Relaxed structures: TaMn2Ga

Biaxial strain was applied to TaMn2Ga in the (001) plane. Positive strain is tensile. The atoms and the rest of the lattice relaxed, so that the only stress is the imposed one.

TaMn2Ga (P4/mmm), spin-polarized, relaxed in LDA (GPAW):
{"group": "P4/mmm", "cell": {"a": 4.052, "c": 3.089}, "sites": [["Ga", "1c", 0.5, 0.5, 0], ["Mn", "2e", 0, 0.5, 0.5], ["Ta", "1a", 0, 0, 0]]}

TaMn2Ga (P4/mmm), spin-polarized, relaxed in rMS-RPBEl (VASP):
{"group": "P4/mmm", "cell": {"a": 4.084, "c": 3.197}, "sites": [["Ga", "1c", 0.5, 0.5, 0], ["Mn", "2e", 0, 0.5, 0.5], ["Ta", "1a", 0, 0, 0]]}

TaMn2Ga (P4/mmm), +1.2% biaxial strain in the (001) plane, spin-polarized, relaxed in PBEsol (VASP):
{"group": "P4/mmm", "cell": {"a": 4.119, "c": 3.1}, "sites": [["Ga", "1c", 0.5, 0.5, 0], ["Mn", "2e", 0, 0.5, 0.5], ["Ta", "1a", 0, 0, 0]]}

TaMn2Ga (P4/mmm), +1.2% biaxial strain in the (001) plane, spin-polarized, relaxed in LDA (GPAW):
{"group": "P4/mmm", "cell": {"a": 4.101, "c": 3.05}, "sites": [["Ga", "1c", 0.5, 0.5, 0], ["Mn", "2e", 0, 0.5, 0.5], ["Ta", "1a", 0, 0, 0]]}

TaMn2Ga (P4/mmm), +1.2% biaxial strain in the (001) plane, spin-polarized, relaxed in rMS-RPBEl (VASP):
{"group": "P4/mmm", "cell": {"a": 4.134, "c": 3.121}, "sites": [["Ga", "1c", 0.5, 0.5, 0], ["Mn", "2e", 0, 0.5, 0.5], ["Ta", "1a", 0, 0, 0]]}

TaMn2Ga (P4/mmm), +1.2% biaxial strain in the (001) plane, spin-polarized, relaxed in r2SCAN (GPAW) (doubtful):
{"group": "P4/mmm", "cell": {"a": 4.118, "c": 3.359}, "sites": [["Ga", "1c", 0.5, 0.5, 0], ["Mn", "2e", 0, 0.5, 0.5], ["Ta", "1a", 0, 0, 0]]}

TaMn2Ga (P4/mmm), +2.4% biaxial strain in the (001) plane, spin-polarized, relaxed in PBEsol (VASP):
{"group": "P4/mmm", "cell": {"a": 4.168, "c": 3.059}, "sites": [["Ga", "1c", 0.5, 0.5, 0], ["Mn", "2e", 0, 0.5, 0.5], ["Ta", "1a", 0, 0, 0]]}

TaMn2Ga (P4/mmm), +2.4% biaxial strain in the (001) plane, spin-polarized, relaxed in LDA (GPAW):
{"group": "P4/mmm", "cell": {"a": 4.149, "c": 3.015}, "sites": [["Ga", "1c", 0.5, 0.5, 0], ["Mn", "2e", 0, 0.5, 0.5], ["Ta", "1a", 0, 0, 0]]}

TaMn2Ga (P4/mmm), +2.4% biaxial strain in the (001) plane, spin-polarized, relaxed in rMS-RPBEl (VASP):
{"group": "P4/mmm", "cell": {"a": 4.183, "c": 3.082}, "sites": [["Ga", "1c", 0.5, 0.5, 0], ["Mn", "2e", 0, 0.5, 0.5], ["Ta", "1a", 0, 0, 0]]}

TaMn2Ga (P4/mmm), +2.4% biaxial strain in the (001) plane, spin-polarized, relaxed in r2SCAN (GPAW) (doubtful):
{"group": "P4/mmm", "cell": {"a": 4.167, "c": 3.306}, "sites": [["Ga", "1c", 0.5, 0.5, 0], ["Mn", "2e", 0, 0.5, 0.5], ["Ta", "1a", 0, 0, 0]]}

TaMn2Ga (P4/mmm), +3.6% biaxial strain in the (001) plane, spin-polarized, relaxed in PBEsol (VASP):
{"group": "P4/mmm", "cell": {"a": 4.217, "c": 3.027}, "sites": [["Ga", "1c", 0.5, 0.5, 0], ["Mn", "2e", 0, 0.5, 0.5], ["Ta", "1a", 0, 0, 0]]}

TaMn2Ga (P4/mmm), +3.6% biaxial strain in the (001) plane, spin-polarized, relaxed in LDA (GPAW):
{"group": "P4/mmm", "cell": {"a": 4.198, "c": 2.983}, "sites": [["Ga", "1c", 0.5, 0.5, 0], ["Mn", "2e", 0, 0.5, 0.5], ["Ta", "1a", 0, 0, 0]]}

TaMn2Ga (P4/mmm), +3.6% biaxial strain in the (001) plane, spin-polarized, relaxed in rMS-RPBEl (VASP):
{"group": "P4/mmm", "cell": {"a": 4.232, "c": 3.046}, "sites": [["Ga", "1c", 0.5, 0.5, 0], ["Mn", "2e", 0, 0.5, 0.5], ["Ta", "1a", 0, 0, 0]]}

TaMn2Ga (P4/mmm), +3.6% biaxial strain in the (001) plane, spin-polarized, relaxed in r2SCAN (GPAW) (doubtful):
{"group": "P4/mmm", "cell": {"a": 4.215, "c": 3.253}, "sites": [["Ga", "1c", 0.5, 0.5, 0], ["Mn", "2e", 0, 0.5, 0.5], ["Ta", "1a", 0, 0, 0]]}

TaMn2Ga (P4/mmm), +3.6% biaxial strain in the (001) plane, other dimensions held, spin-polarized, relaxed in PBEsol (VASP):
{"group": "P4/mmm", "cell": {"a": 4.217, "c": 3.151}, "sites": [["Ga", "1c", 0.5, 0.5, 0], ["Mn", "2e", 0, 0.5, 0.5], ["Ta", "1a", 0, 0, 0]]}

TaMn2Ga (P4/mmm), +3.6% biaxial strain in the (001) plane, other dimensions held, spin-polarized, relaxed in LDA (GPAW):
{"group": "P4/mmm", "cell": {"a": 4.198, "c": 3.089}, "sites": [["Ga", "1c", 0.5, 0.5, 0], ["Mn", "2e", 0, 0.5, 0.5], ["Ta", "1a", 0, 0, 0]]}

TaMn2Ga (P4/mmm), +3.6% biaxial strain in the (001) plane, other dimensions held, spin-polarized, relaxed in rMS-RPBEl (VASP) (doubtful):
{"group": "P4/mmm", "cell": {"a": 4.232, "c": 3.197}, "sites": [["Ga", "1c", 0.5, 0.5, 0], ["Mn", "2e", 0, 0.5, 0.5], ["Ta", "1a", 0, 0, 0]]}

TaMn2Ga (P4/mmm), +3.6% biaxial strain in the (001) plane, other dimensions held, spin-polarized, relaxed in r2SCAN (GPAW) (doubtful):
{"group": "P4/mmm", "cell": {"a": 4.215, "c": 3.369}, "sites": [["Ga", "1c", 0.5, 0.5, 0], ["Mn", "2e", 0, 0.5, 0.5], ["Ta", "1a", 0, 0, 0]]}
